Computed properties of Mg2SbAsSe6 (R3)

Mg2SbAsSe6 was modelled from MgPSe3 (R-3) by replacing P by Sb, then replacing 50% of the Sb by As in an ordered pattern.

How was it computed?
We optimised the atoms and lattice with plane-wave HSE06+D3 in VASP, keeping the symmetry. For comparison we relaxed it with r2SCAN+D3(BJ) (VASP) and the machine-learned potential PET-OMAD-S+D3(BJ).

Computing times, on virtual CPUs of a shared Intel Xeon server
Method | k-points | One run
HSE06+D3 (VASP) | 2×2×2 | 4 min on 1 CPU
r2SCAN+D3(BJ) (VASP) | 5×5×5 | 2.7 min on 2 CPUs
r2SCAN+rVV10 (VASP) | 5×5×5 | 6.2 min on 1 CPU
SCAN+rVV10 (VASP) | 5×5×5 | 6.6 min on 1 CPU
CAM-B3LYP (VASP) | 3×3×3 | 2.7 min on 6 CPUs
PET-OMAD-S+D3(BJ) | n/a | under 1 s on 1 CPU
One run is the wall time to compute the 10-atom cell from scratch, at fixed geometry with those k-points, plus any analysis of its bands, orbitals and charges, which differs between methods. Semilocal runs correct the energies, forces and stresses of HSE06+D3 (VASP) for a coarse k-mesh, and a single run's time leaves them out.

Spin-orbit coupling is left out of the properties listed below, though the crystal holds Sb. Optical values are for the mean permittivity over polarisations, from direct transitions, broadened by 0.1 eV or more, and lack excitons, local fields and phonons. They have a k-mesh of their own (8×8×8), which can leave them a few per cent off. For HSE06+D3 they come from its own bands, often on a coarser mesh. The onset of absorption is not the band gap. In tests on known crystals, it was typically 23% too low in PBEsol and 8% too low in r2SCAN, but 9% too high with the hybrid HSE06. HSE06+D3 (VASP): In tests on layered crystals, this functional mostly had a layer's own lattice within 1%, but put the layers 2 to 3% too far apart. The HSE06+D3 k-mesh is coarse, which can put its gap about 0.1 eV off.

Where are the atoms?
{"space_group": "R3 (No. 146, hexagonal axes)", "abc_angstrom": [6.573, 6.573, 20.982], "angles": [90, 90, 120], "sites": [["Mg", "3a", 0, 0, 0.1648], ["Mg", "3a", 0, 0, 0.8312], ["As", "3a", 0, 0, 0.4413], ["Sb", "3a", 0, 0, 0.5636], ["Se", "9b", 0.334, 0.0357, 0.2509], ["Se", "9b", 0.3332, 0.3239, 0.0822]]}

What does the calculation predict?
Method | Band gap (eV) | Formation energy (eV/atom) | Volume per atom (Å³) | Onset of strong absorption (10 per μm), in eV
HSE06+D3 | 2.18 | n/a | 26.17 | 2.48
r2SCAN+D3(BJ) | 1.48 | −0.605 | 25.54 | 1.88
PET-OMAD-S+D3(BJ) | n/a | −0.445 | 23.24 | n/a

In HSE06+D3 the gap is indirect; the valence edge is mainly Se p. CAM-B3LYP typically makes a semiconductor's gap 2.5 eV too wide. The hybrid CAM-B3LYP in the program VASP disagrees on the band gap, giving 4.85 eV. Local-orbital PBEsol+D3 in the program SIESTA disagrees on the band gap, giving 0.83 eV.

What is known of its stability?
At 0 K, PET-OMAD-S+D3(BJ) finds no imaginary vibration in a supercell of 80 atoms.